Relaxed structures: SrCaAl2

In SrCaAl2, every Ca atom was replaced by Sc, Y or Ba. Each began in the structure of SrCaAl2, and the atoms and the lattice relaxed within its symmetry.

SrCaAl2 (Amm2), relaxed in mBEEF (VASP) (doubtful: it relaxed to a cell whose proportions differ from the given one's by over 8%):
{"group": "Amm2", "cell": {"a": 4.506, "b": 4.44, "c": 12.323}, "sites": [["Al", "2a", 0, 0, 0.7148], ["Al", "2b", 0.5, 0, 0.5975], ["Ca", "2b", 0.5, 0, 0.296], ["Sr", "2a", 0, 0, 0.0019]]}

SrCaAl2 (Amm2), relaxed in HSE06 (our DFT code):
{"group": "Amm2", "cell": {"a": 4.556, "b": 4.279, "c": 12.448}, "sites": [["Al", "2a", 0, 0, 0.7163], ["Al", "2b", 0.5, 0, 0.5969], ["Ca", "2b", 0.5, 0, 0.2972], ["Sr", "2a", 0, 0, 0.9999]]}

SrCaAl2 (Amm2), relaxed in LDA (SIESTA):
{"group": "Amm2", "cell": {"a": 4.539, "b": 3.918, "c": 12.332}, "sites": [["Al", "2a", 0, 0, 0.7172], ["Al", "2b", 0.5, 0, 0.5968], ["Ca", "2b", 0.5, 0, 0.3009], ["Sr", "2a", 0, 0, 0.9953]]}

SrScAl2 (Amm2), unstable to distortion according to a learned potential, relaxed in HSE06 (our DFT code):
{"group": "Amm2", "cell": {"a": 4.457, "b": 3.614, "c": 12.655}, "sites": [["Al", "2a", 0, 0, 0.7264], ["Al", "2b", 0.5, 0, 0.606], ["Sc", "2b", 0.5, 0, 0.2894], ["Sr", "2a", 0, 0, 0.9884]]}

SrScAl2 (Amm2), unstable to distortion according to a learned potential, relaxed in LDA (SIESTA):
{"group": "Amm2", "cell": {"a": 4.414, "b": 3.477, "c": 12.35}, "sites": [["Al", "2a", 0, 0, 0.7257], ["Al", "2b", 0.5, 0, 0.6047], ["Sc", "2b", 0.5, 0, 0.2936], ["Sr", "2a", 0, 0, 0.9862]]}

SrYAl2 (Amm2), relaxed in HSE06 (our DFT code) (doubtful: it relaxed to a cell whose proportions differ from the given one's by over 8%):
{"group": "Amm2", "cell": {"a": 4.36, "b": 4.494, "c": 11.964}, "sites": [["Al", "2a", 0, 0, 0.2758], ["Al", "2b", 0.5, 0, 0.4037], ["Sr", "2a", 0, 0, 0.9953], ["Y", "2b", 0.5, 0, 0.715]]}

SrYAl2 (Amm2), relaxed in LDA (SIESTA):
{"group": "Amm2", "cell": {"a": 4.487, "b": 3.754, "c": 12.259}, "sites": [["Al", "2a", 0, 0, 0.7216], ["Al", "2b", 0.5, 0, 0.5974], ["Sr", "2a", 0, 0, 0.9931], ["Y", "2b", 0.5, 0, 0.2981]]}

SrBaAl2 (Amm2), relaxed in mBEEF (VASP):
{"group": "Amm2", "cell": {"a": 4.576, "b": 5.109, "c": 12.503}, "sites": [["Al", "2a", 0, 0, 0.2977], ["Al", "2b", 0.5, 0, 0.4033], ["Ba", "2b", 0.5, 0, 0.7039], ["Sr", "2a", 0, 0, 0.9848]]}

SrBaAl2 (Amm2), relaxed in HSE06 (our DFT code):
{"group": "Amm2", "cell": {"a": 4.581, "b": 5.039, "c": 12.694}, "sites": [["Al", "2a", 0, 0, 0.2976], ["Al", "2b", 0.5, 0, 0.4034], ["Ba", "2b", 0.5, 0, 0.7027], ["Sr", "2a", 0, 0, 0.9861]]}

SrBaAl2 (Amm2), relaxed in LDA (SIESTA):
{"group": "Amm2", "cell": {"a": 4.517, "b": 4.946, "c": 11.859}, "sites": [["Al", "2a", 0, 0, 0.2935], ["Al", "2b", 0.5, 0, 0.4059], ["Ba", "2b", 0.5, 0, 0.7012], ["Sr", "2a", 0, 0, 0.9892]]}

SrYAl2 (Amm2), held on the lattice of SrCaAl2, relaxed in PBEsol (our DFT code):
{"group": "Amm2", "cell": {"a": 4.582, "b": 3.996, "c": 12.495}, "sites": [["Al", "2a", 0, 0, 0.7231], ["Al", "2b", 0.5, 0, 0.5979], ["Sr", "2a", 0, 0, 0.997], ["Y", "2b", 0.5, 0, 0.2922]]}

SrYAl2 (Amm2), held on the lattice of SrCaAl2, relaxed in HSE06 (our DFT code):
{"group": "Amm2", "cell": {"a": 4.557, "b": 4.276, "c": 12.448}, "sites": [["Al", "2a", 0, 0, 0.7243], ["Al", "2b", 0.5, 0, 0.5982], ["Sr", "2a", 0, 0, 0.0022], ["Y", "2b", 0.5, 0, 0.2855]]}

SrYAl2 (Amm2), held on the lattice of SrCaAl2, relaxed in LDA (SIESTA):
{"group": "Amm2", "cell": {"a": 4.539, "b": 3.919, "c": 12.331}, "sites": [["Al", "2a", 0, 0, 0.7233], ["Al", "2b", 0.5, 0, 0.597], ["Sr", "2a", 0, 0, 0.9958], ["Y", "2b", 0.5, 0, 0.2941]]}
